Relaxed structures: ZnSe

A uniaxial stress strained ZnSe along [0001]. Positive strain is tensile. The atoms and the rest of the lattice relaxed, so that the only stress is the imposed one.

ZnSe (P63mc), -0.8% uniaxial strain along [0001], relaxed in PBE (VASP):
{"group": "P6_3mc", "cell": {"a": 4.058, "c": 6.599}, "sites": [["Se", "2b", "1/3", "2/3", 0.3759], ["Zn", "2b", "1/3", "2/3", 0.0001]]}

ZnSe (P63mc), +0.8% uniaxial strain along [0001], relaxed in PBE (VASP):
{"group": "P6_3mc", "cell": {"a": 4.043, "c": 6.705}, "sites": [["Se", "2b", "1/3", "2/3", 0.3744], ["Zn", "2b", "1/3", "2/3", 0.0016]]}

ZnSe (P63mc), +1.6% uniaxial strain along [0001], relaxed in PBE (VASP):
{"group": "P6_3mc", "cell": {"a": 4.036, "c": 6.758}, "sites": [["Se", "2b", "1/3", "2/3", 0.3737], ["Zn", "2b", "1/3", "2/3", 0.0023]]}

ZnSe (P63mc), +1.6% uniaxial strain along [0001], other dimensions held, relaxed in PBE (VASP):
{"group": "P6_3mc", "cell": {"a": 4.05, "c": 6.758}, "sites": [["Se", "2b", "1/3", "2/3", 0.374], ["Zn", "2b", "1/3", "2/3", 0.002]]}
